Relaxed structures: Rb2KPdF6

One point defect at a time was put into Rb2KPdF6: K-on-Rb antisite; F interstitial. The perfect cell has 30 atoms. Its lattice was held, and the atoms relaxed.

Rb2KPdF6 (I4/m), relaxed in r2SCAN+SOC:
{"group": "I4/m", "cell": {"a": 6.159, "c": 9.444}, "sites": [["F", "4e", 0, 0, 0.2676], ["F", "8h", 0.1549, 0.7216, 0.5], ["K", "2a", 0, 0, 0], ["Pd", "2b", 0, 0, 0.5], ["Rb", "4d", 0, 0.5, 0.25]]}

A neutral K-on-Rb antisite in Rb2KPdF6 (I4/m), 30-atom cell, relaxed in r2SCAN:
{"group": "I-4", "cell": {"a": 6.158, "c": 28.351}, "sites": [["F", "4e", 0, 0, 0.0778], ["F", "4e", 0, 0, 0.2554], ["F", "4e", 0, 0, 0.4099], ["F", "8g", 0.1467, 0.7162, 0.3313], ["F", "8g", 0.1491, 0.7186, 0.6672], ["F", "8g", 0.155, 0.7214, 0.0001], ["K", "2b", 0, 0, 0.5], ["K", "2c", 0, 0.5, 0.25], ["K", "4e", 0, 0, 0.1668], ["Pd", "2a", 0, 0, 0], ["Pd", "4e", 0, 0, 0.3323], ["Rb", "2d", 0, 0.5, 0.75], ["Rb", "4f", 0, 0.5, 0.0838], ["Rb", "4f", 0, 0.5, 0.583]]}

A neutral K-on-Rb antisite in Rb2KPdF6 (I4/m), 30-atom cell, relaxed in PBEsol:
{"group": "I-4", "cell": {"a": 6.145, "c": 28.266}, "sites": [["F", "4e", 0, 0, 0.078], ["F", "4e", 0, 0, 0.2552], ["F", "4e", 0, 0, 0.4103], ["F", "8g", 0.1446, 0.7151, 0.3315], ["F", "8g", 0.1469, 0.7172, 0.6672], ["F", "8g", 0.1517, 0.7194, 0.0001], ["K", "2b", 0, 0, 0.5], ["K", "2c", 0, 0.5, 0.25], ["K", "4e", 0, 0, 0.1668], ["Pd", "2a", 0, 0, 0], ["Pd", "4e", 0, 0, 0.3324], ["Rb", "2d", 0, 0.5, 0.75], ["Rb", "4f", 0, 0.5, 0.0838], ["Rb", "4f", 0, 0.5, 0.5832]]}

A neutral K-on-Rb antisite in Rb2KPdF6 (I4/m), 30-atom cell, relaxed in r2SCAN+SOC:
{"group": "I-4", "cell": {"a": 6.159, "c": 28.332}, "sites": [["F", "4e", 0, 0, 0.0779], ["F", "4e", 0, 0, 0.2553], ["F", "4e", 0, 0, 0.41], ["F", "8g", 0.1468, 0.7162, 0.3313], ["F", "8g", 0.1492, 0.7186, 0.6672], ["F", "8g", 0.1551, 0.7214, 0.0001], ["K", "2b", 0, 0, 0.5], ["K", "2c", 0, 0.5, 0.25], ["K", "4e", 0, 0, 0.1668], ["Pd", "2a", 0, 0, 0], ["Pd", "4e", 0, 0, 0.3323], ["Rb", "2d", 0, 0.5, 0.75], ["Rb", "4f", 0, 0.5, 0.0838], ["Rb", "4f", 0, 0.5, 0.583]]}

A neutral F interstitial in Rb2KPdF6 (I4/m), 30-atom cell, relaxed in r2SCAN:
31
Lattice="0 -6.1579 0 6.1579 0 0 3.0789 -3.0789 14.1753" pbc="T T T"
F 1.866 -4.702 0.027
F 4.644 -4.783 0.125
Pd 3.294 -3.374 0.231
F 4.709 -2.052 0.453
F 1.939 -2.008 0.5
Rb 3.227 -6.363 2.275
F 3.226 -3.548 2.294
Rb 6.338 -3.391 2.33
F 6.128 -6.242 2.635
F 1.713 -5.229 4.609
Pd 6.158 -6.159 4.716
K 3.079 -3.08 4.717
F 7.085 -1.719 4.677
F 4.446 -7.089 4.824
F 5.231 -4.44 4.756
F 6.189 -6.073 6.797
Rb 5.977 -2.77 7.103
F 2.932 -2.609 7.14
Rb 2.931 -5.954 7.158
F 4.219 -4.149 8.931
F 7.607 -4.105 8.982
Pd 2.865 -2.784 9.203
F 7.674 -7.532 9.31
F 4.294 -7.616 9.406
K 5.913 -5.725 9.904
F 2.646 -2.894 11.25
Rb 6.143 -2.687 11.481
F 4.62 -4.62 11.801
Rb 3.094 -6.552 12.128
F 6.592 -6.345 12.36
K 3.324 -3.513 13.704

A neutral F interstitial in Rb2KPdF6 (I4/m), 30-atom cell, relaxed in PBEsol:
31
Lattice="0 -6.1447 0 6.1447 0 0 3.0724 -3.0724 14.1329" pbc="T T T"
F 1.866 -4.691 0.01
F 4.645 -4.781 0.117
Pd 3.296 -3.37 0.232
F 4.713 -2.054 0.47
F 1.946 -2.001 0.517
Rb 3.247 -6.341 2.246
F 3.215 -3.562 2.298
Rb 6.332 -3.401 2.309
F 6.103 -6.204 2.648
F 1.723 -5.243 4.602
F 7.042 -1.731 4.647
Pd 6.145 -6.145 4.702
K 3.073 -3.073 4.702
F 4.423 -7.047 4.803
F 5.249 -4.415 4.758
F 6.187 -6.087 6.757
Rb 5.959 -2.745 7.096
F 2.931 -2.583 7.107
Rb 2.899 -5.949 7.16
F 4.201 -4.144 8.888
F 7.579 -4.093 8.935
Pd 2.85 -2.776 9.173
F 7.645 -7.51 9.288
F 4.279 -7.598 9.396
K 5.89 -5.699 9.888
F 2.619 -2.891 11.222
Rb 6.132 -2.676 11.466
F 4.609 -4.609 11.77
Rb 3.086 -6.542 12.071
F 6.598 -6.327 12.316
K 3.328 -3.519 13.65

A neutral F interstitial in Rb2KPdF6 (I4/m), 30-atom cell, relaxed in r2SCAN+SOC:
31
Lattice="0 -6.1595 0 6.1595 0 0 3.0797 -3.0797 14.1661" pbc="T T T"
F 1.867 -4.705 0.027
F 4.645 -4.784 0.125
Pd 3.293 -3.375 0.228
F 4.707 -2.053 0.448
F 1.937 -2.011 0.5
Rb 3.227 -6.365 2.274
F 3.227 -3.549 2.292
Rb 6.337 -3.391 2.33
F 6.129 -6.245 2.63
F 1.711 -5.228 4.604
Pd 6.16 -6.16 4.713
K 3.08 -3.08 4.714
F 7.09 -1.718 4.672
F 4.449 -7.092 4.823
F 5.23 -4.443 4.755
F 6.191 -6.074 6.797
Rb 5.982 -2.77 7.097
F 2.933 -2.61 7.135
Rb 2.933 -5.955 7.153
F 4.223 -4.149 8.926
F 7.612 -4.106 8.98
Pd 2.868 -2.785 9.199
F 7.676 -7.535 9.304
F 4.294 -7.616 9.4
K 5.915 -5.727 9.895
F 2.648 -2.891 11.246
Rb 6.144 -2.688 11.468
F 4.621 -4.621 11.795
Rb 3.096 -6.551 12.125
F 6.593 -6.35 12.348
K 3.325 -3.513 13.698
